Relaxed structures: HgO

In HgO, a fraction x of the Hg atoms was replaced by Cd. Every composition used one cell of 16 atoms with 8 of these sites, and the atoms and the lattice relaxed.

Cd3Hg5O8 (P1), relaxed in rev-vdW-DF2 (VASP):
16
Lattice="0.0129 5.141 3.4454 0.0012 -5.1113 3.399 6.8399 0.0077 0.0134" pbc="T T T"
Hg 5.995 1.137 0.849
Cd 2.53 1.31 0.887
O 2.221 -0.947 1.021
O 4.538 0.944 2.334
Hg 4.284 -1.308 2.554
Hg 0.845 -1.112 2.585
Hg 4.279 3.68 2.55
O 0.607 -3.95 2.751
O 1.138 1.564 2.838
O 5.794 3.534 3.959
O 6.311 -1.002 4.171
Cd 6.031 1.286 4.286
Hg 2.585 1.459 4.322
O 2.757 -1.497 4.539
O 4.042 1.536 5.823
Cd 0.875 -1.223 5.994

Cd5Hg3O8 (P1), relaxed in rev-vdW-DF2 (VASP):
16
Lattice="0.0875 5.09 3.3853 0.0248 -5.0602 3.3393 6.7501 0.0378 0.1048" pbc="T T T"
Hg 5.932 1.224 0.932
O 2.394 -0.98 1.043
O 4.467 1.197 2.402
Hg 0.878 -1.145 2.534
Cd 4.252 -1.211 2.572
O 0.667 -3.999 2.691
O 1.146 1.591 2.797
Cd 2.574 -3.736 4.233
O 6.124 -1.005 4.152
O 5.73 3.584 4.167
O 2.809 -1.47 4.329
Cd 5.989 1.333 4.293
Hg 2.627 1.367 4.267
O 4.105 1.19 5.749
Cd 0.934 -1.211 5.904
Cd 4.297 -1.249 5.911

Cd7HgO8 (Cmmm), relaxed in rev-vdW-DF2 (VASP):
{"group": "Cmmm", "cell": {"a": 6.73, "b": 9.54, "c": 6.735}, "sites": [["Cd", "2a", 0, 0, 0], ["Cd", "2b", 0, 0.5, 0], ["Cd", "2d", 0, 0, 0.5], ["Cd", "8m", 0.25, 0.25, 0.2492], ["Hg", "2c", 0, 0.5, 0.5], ["O", "4i", 0, 0.2516, 0], ["O", "4j", 0, 0.2431, 0.5], ["O", "8o", 0.2458, 0, 0.2445]]}
